Tetragonal Co2AgCu from first principles

Co2AgCu was derived from Co2NiCu (P4mm) by replacing Ni by Ag, then rearranging the Ag and Cu atoms into a pattern of space group I-4m2.

Method
r2SCAN: meta-GGA DFT (our DFT code), gave the structure
HSE06: hybrid DFT (our DFT code), at the r2SCAN geometry

Computing times, on virtual CPUs of a shared AMD EPYC server
Method | k-points | One run
r2SCAN (our DFT code) | 7×7×7 | 3.4 min on 8 CPUs
r2SCAN (GPAW) | 7×7×7 | not given
r2SCAN (our DFT code, second run) | 7×7×7 | 3.1 min on 2 CPUs
HSE06 (our DFT code) | 7×7×7 | 13 min on 16 CPUs
HSEsol (our DFT code) | 7×7×7 | 9.2 min on 16 CPUs
PBEsol+DMFT (w2dynamics) | 8×8×8 | not given
One run is the wall time to compute the 16-atom cell from scratch, at fixed geometry with those k-points, plus any analysis of its bands, orbitals and charges, which differs between methods. DMFT's k-points and times are for primitive cells, which can have fewer atoms, and one run covers its bands and all the iterations of its loop.

r2SCAN tends to overstate a metal's moments. HSE06 tends to make a metal's bands too wide and its moments too large, so a GGA is often nearer to measurement. The density of states is a broadened average over interpolated bands, and can be 20% or more from the value at the Fermi level itself. The spins were started parallel, and another order may lie lower. The k-mesh alone can make changes of about 3% in the density of states, so its trend here is hardly resolved. A review of the runs doubts the formation energy from HSE06 (our DFT code) and HSEsol (our DFT code), as the result may owe much to the strain of another method's geometry.

Structure
The crystal is tetragonal (I-4m2). Its primitive cell in fractional coordinates:
a, b, c = 5.254, 5.254, 8.254 Å; α, β, γ = 108.56°, 71.44°, 90°
Co 0.9978 0.9891 0.0044
Co 0.9978 0.5153 0.0044
Co 0.5041 0.9814 0.9919
Co 0.5041 0.5105 0.9919
Co 0.1571 0.8575 0.2149
Co 0.1619 0.3512 0.2024
Co 0.628 0.8575 0.2149
Co 0.6357 0.3512 0.2024
Ag 0.767 0.2373 0.4659
Ag 0.767 0.7287 0.4659
Ag 0.8839 0.1204 0.7409
Ag 0.3752 0.1204 0.7409
Cu 0.267 0.2432 0.466
Cu 0.267 0.7229 0.466
Cu 0.8898 0.6204 0.7408
Cu 0.3695 0.6204 0.7408

Properties
Property | Method and value
Formation energy (eV/atom) | r2SCAN gives 0.214
Spin moment per atom (μB) | r2SCAN gives 0.92, HSE06 gives 0.98
Volume per atom (Å³) | r2SCAN gives 12.72
Density of states within 0.4 eV of E_F (states/eV per atom) | r2SCAN gives 0.61, HSE06 gives 0.26

It has no band gap in r2SCAN, and the states at the Fermi level are mainly Co d. It has none in HSE06 or HSEsol either. Local-orbital PBEsol in the program SIESTA disagrees on the density of states within 0.4 eV of E_F, giving 0.88 states/eV per atom. PBEsol in our DFT code disagrees on the density of states within 0.4 eV of E_F, giving 0.83 states/eV per atom. Dynamical mean-field theory (PBEsol+DMFT in w2dynamics; U = 7.3 eV and J = 0.88 eV on Co d) describes the paramagnet at 600 K. Such results depend on U and J. The paramagnet is a metal whose quasiparticles are damped, so its mass enhancement is rough. It has a mass enhancement of 3.3 and unscreened d moments of up to 1.1 μB.

Stability
At 0 K, the machine-learned potential SevenNet-l3i5 finds no imaginary vibration in a supercell of 64 atoms. In r2SCAN another ordering, of space group P4mm, lies 14 meV/atom lower.